Relaxed structures: MgZr3N4

In MgZr3N4, every Mg atom was replaced by Cu, Zn or Cd. Each began in the structure of MgZr3N4, and the atoms and the lattice relaxed within its symmetry.

MgZr3N4 (I4/mmm), relaxed in LDA (VASP):
{"group": "I4/mmm", "cell": {"a": 4.477, "c": 8.996}, "sites": [["Mg", "2a", 0, 0, 0], ["N", "4c", 0, 0.5, 0], ["N", "4e", 0, 0, 0.2463], ["Zr", "2b", 0, 0, 0.5], ["Zr", "4d", 0, 0.5, 0.25]]}

MgZr3N4 (I4/mmm), relaxed in OFR2 (VASP):
{"group": "I4/mmm", "cell": {"a": 4.513, "c": 9.072}, "sites": [["Mg", "2a", 0, 0, 0], ["N", "4c", 0, 0.5, 0], ["N", "4e", 0, 0, 0.2462], ["Zr", "2b", 0, 0, 0.5], ["Zr", "4d", 0, 0.5, 0.25]]}

MgZr3N4 (I4/mmm), relaxed in r2SCAN+D3(BJ)+SOC (our DFT code):
{"group": "I4/mmm", "cell": {"a": 4.513, "c": 9.071}, "sites": [["Mg", "2a", 0, 0, 0], ["N", "4c", 0, 0.5, 0], ["N", "4e", 0, 0, 0.2462], ["Zr", "2b", 0, 0, 0.5], ["Zr", "4d", 0, 0.5, 0.25]]}

CuZr3N4 (I4/mmm), unstable to distortion according to a learned potential, relaxed in PBEsol (our DFT code):
{"group": "I4/mmm", "cell": {"a": 4.461, "c": 9.229}, "sites": [["Cu", "2a", 0, 0, 0], ["N", "4c", 0, 0.5, 0], ["N", "4e", 0, 0, 0.2639], ["Zr", "2b", 0, 0, 0.5], ["Zr", "4d", 0, 0.5, 0.25]]}

CuZr3N4 (I4/mmm), unstable to distortion according to a learned potential, relaxed in r2SCAN+D3(BJ)+SOC (our DFT code):
{"group": "I4/mmm", "cell": {"a": 4.477, "c": 9.263}, "sites": [["Cu", "2a", 0, 0, 0], ["N", "4c", 0, 0.5, 0], ["N", "4e", 0, 0, 0.2648], ["Zr", "2b", 0, 0, 0.5], ["Zr", "4d", 0, 0.5, 0.25]]}

CuZr3N4 (I4/mmm), unstable to distortion according to a learned potential, relaxed in HSE06 (our DFT code):
{"group": "I4/mmm", "cell": {"a": 4.486, "c": 9.252}, "sites": [["Cu", "2a", 0, 0, 0], ["N", "4c", 0, 0.5, 0], ["N", "4e", 0, 0, 0.268], ["Zr", "2b", 0, 0, 0.5], ["Zr", "4d", 0, 0.5, 0.25]]}

ZnZr3N4 (I4/mmm), relaxed in PBEsol (our DFT code):
{"group": "I4/mmm", "cell": {"a": 4.493, "c": 9.09}, "sites": [["N", "4c", 0, 0.5, 0], ["N", "4e", 0, 0, 0.2492], ["Zn", "2a", 0, 0, 0], ["Zr", "2b", 0, 0, 0.5], ["Zr", "4d", 0, 0.5, 0.25]]}

ZnZr3N4 (I4/mmm), relaxed in LDA (VASP):
{"group": "I4/mmm", "cell": {"a": 4.47, "c": 9.034}, "sites": [["N", "4c", 0, 0.5, 0], ["N", "4e", 0, 0, 0.2488], ["Zn", "2a", 0, 0, 0], ["Zr", "2b", 0, 0, 0.5], ["Zr", "4d", 0, 0.5, 0.25]]}

ZnZr3N4 (I4/mmm), relaxed in OFR2 (VASP):
{"group": "I4/mmm", "cell": {"a": 4.508, "c": 9.125}, "sites": [["N", "4c", 0, 0.5, 0], ["N", "4e", 0, 0, 0.2493], ["Zn", "2a", 0, 0, 0], ["Zr", "2b", 0, 0, 0.5], ["Zr", "4d", 0, 0.5, 0.25]]}

ZnZr3N4 (I4/mmm), relaxed in r2SCAN+D3(BJ)+SOC (our DFT code):
{"group": "I4/mmm", "cell": {"a": 4.506, "c": 9.115}, "sites": [["N", "4c", 0, 0.5, 0], ["N", "4e", 0, 0, 0.2489], ["Zn", "2a", 0, 0, 0], ["Zr", "2b", 0, 0, 0.5], ["Zr", "4d", 0, 0.5, 0.25]]}

ZnZr3N4 (I4/mmm), relaxed in HSE06 (our DFT code):
{"group": "I4/mmm", "cell": {"a": 4.501, "c": 9.126}, "sites": [["N", "4c", 0, 0.5, 0], ["N", "4e", 0, 0, 0.2495], ["Zn", "2a", 0, 0, 0], ["Zr", "2b", 0, 0, 0.5], ["Zr", "4d", 0, 0.5, 0.25]]}

CdZr3N4 (I4/mmm), relaxed in PBEsol (our DFT code):
{"group": "I4/mmm", "cell": {"a": 4.563, "c": 9.303}, "sites": [["Cd", "2a", 0, 0, 0], ["N", "4c", 0, 0.5, 0], ["N", "4e", 0, 0, 0.2588], ["Zr", "2b", 0, 0, 0.5], ["Zr", "4d", 0, 0.5, 0.25]]}

CdZr3N4 (I4/mmm), relaxed in r2SCAN+D3(BJ)+SOC (our DFT code):
{"group": "I4/mmm", "cell": {"a": 4.579, "c": 9.333}, "sites": [["Cd", "2a", 0, 0, 0], ["N", "4c", 0, 0.5, 0], ["N", "4e", 0, 0, 0.2587], ["Zr", "2b", 0, 0, 0.5], ["Zr", "4d", 0, 0.5, 0.25]]}

CdZr3N4 (I4/mmm), relaxed in HSE06 (our DFT code):
{"group": "I4/mmm", "cell": {"a": 4.574, "c": 9.332}, "sites": [["Cd", "2a", 0, 0, 0], ["N", "4c", 0, 0.5, 0], ["N", "4e", 0, 0, 0.2591], ["Zr", "2b", 0, 0, 0.5], ["Zr", "4d", 0, 0.5, 0.25]]}

ZnZr3N4 (I4/mmm), held on the lattice of MgZr3N4, relaxed in r2SCAN (our DFT code):
{"group": "I4/mmm", "cell": {"a": 4.528, "c": 9.107}, "sites": [["N", "4c", 0, 0.5, 0], ["N", "4e", 0, 0, 0.2487], ["Zn", "2a", 0, 0, 0], ["Zr", "2b", 0, 0, 0.5], ["Zr", "4d", 0, 0.5, 0.25]]}

ZnZr3N4 (I4/mmm), held on the lattice of MgZr3N4, relaxed in PBEsol (our DFT code):
{"group": "I4/mmm", "cell": {"a": 4.502, "c": 9.05}, "sites": [["N", "4c", 0, 0.5, 0], ["N", "4e", 0, 0, 0.2488], ["Zn", "2a", 0, 0, 0], ["Zr", "2b", 0, 0, 0.5], ["Zr", "4d", 0, 0.5, 0.25]]}

ZnZr3N4 (I4/mmm), held on the lattice of MgZr3N4, relaxed in r2SCAN+D3(BJ)+SOC (our DFT code):
{"group": "I4/mmm", "cell": {"a": 4.513, "c": 9.071}, "sites": [["N", "4c", 0, 0.5, 0], ["N", "4e", 0, 0, 0.2484], ["Zn", "2a", 0, 0, 0], ["Zr", "2b", 0, 0, 0.5], ["Zr", "4d", 0, 0.5, 0.25]]}

ZnZr3N4 (I4/mmm), held on the lattice of MgZr3N4, relaxed in HSE06 (our DFT code):
{"group": "I4/mmm", "cell": {"a": 4.507, "c": 9.074}, "sites": [["N", "4c", 0, 0.5, 0], ["N", "4e", 0, 0, 0.2491], ["Zn", "2a", 0, 0, 0], ["Zr", "2b", 0, 0, 0.5], ["Zr", "4d", 0, 0.5, 0.25]]}
